Tetragonal Ta2AuSi from first principles

This crystal was built from Ta2AuAl (P4/mmm) by replacing Al by Si.

How was it computed?
The geometry is from r2SCAN (our DFT code, 500 eV cutoff) under symmetry constraints. Values from the hybrid HSE06 (our DFT code) follow a separate relaxation.

Computing times, on virtual CPUs of a shared AMD EPYC server
Method | k-points | One run
r2SCAN (our DFT code) | 13×13×5 | 31 s on 1 CPU
OFR2 (VASP) | 13×13×5 | not given
rSCAN (VASP) | 13×13×5 | not given
HSE06 (our DFT code) | 11×11×4 | 40 s on 2 CPUs
HSEsol (our DFT code) | 11×11×4 | 46 s on 2 CPUs
One run is the wall time to compute the 4-atom cell from scratch, at fixed geometry with those k-points, plus any analysis of its bands, orbitals and charges, which differs between methods.

A machine-learned potential finds that this structure, once disturbed, distorts and gains at least 12 meV per atom. The plasma energy is the unscreened one, from the bands' slopes on the Fermi surface, which was sampled on a fine grid of its own, and not on the k-mesh. It is not the plasmon's energy, which is shifted by transitions between bands. Among metals that have been measured, Drude fits to optical data mostly come within 10% of such values for simple and noble metals. They are up to about 40% lower for transition metals and their compounds, and lower still for strongly correlated ones. The mean over directions is a root mean square. Spin-orbit coupling can matter with Au and Ta: in tests on metals with 5d elements, it lowered the plasma energy by 5% typically and 17% at most. The product ρλ of resistivity and mean free path follows from the Fermi surface alone, which was sampled on a fine grid of its own, and not on the k-mesh. It assumes one mean free path λ for all electrons, and gives neither ρ nor λ by itself. The smaller it is, the less resistivity a thin film's or wire's surfaces add. As a guide to real films it is rough: among metals that have been measured, fits to resistivity against thickness match it for some, and are larger for most, at times tenfold. The mean over directions is a harmonic one, and can be far from the value in any one direction: here the values in the basal plane and along c differ by a factor of up to 1.6. Spin-orbit coupling can matter with Au and Ta: in tests on W and Pt, it raised ρλ by 10 to 25%. HSE06 tends to make a metal's bands too wide and its moments too large, so a GGA is often nearer to measurement.

What does the calculation predict?
Method | Formation energy (eV/atom) | Volume per atom (Å³) | Drude plasma energy (mean over directions), in eV | Resistivity times mean free path, ρλ (mean over directions), in 10⁻¹⁶ Ω m²
r2SCAN | −0.171 | 16.13 | 4.64 | 13.33
HSE06 | −0.193 | 16.13 | n/a | n/a

It has no band gap in r2SCAN, and the states at the Fermi level are mainly Ta d. It has none in HSE06 or HSEsol either.

What is known of its stability?
At 0 K, PBEsol in our DFT code finds it unstable against strain.

Where are the atoms?
{"space_group": "P4/mmm (No. 123)", "abc_angstrom": [2.884, 2.884, 7.756], "angles": [90, 90, 90], "sites": [["Si", "1d", 0.5, 0.5, 0.5], ["Ta", "2g", 0, 0, 0.2721], ["Au", "1c", 0.5, 0.5, 0]]}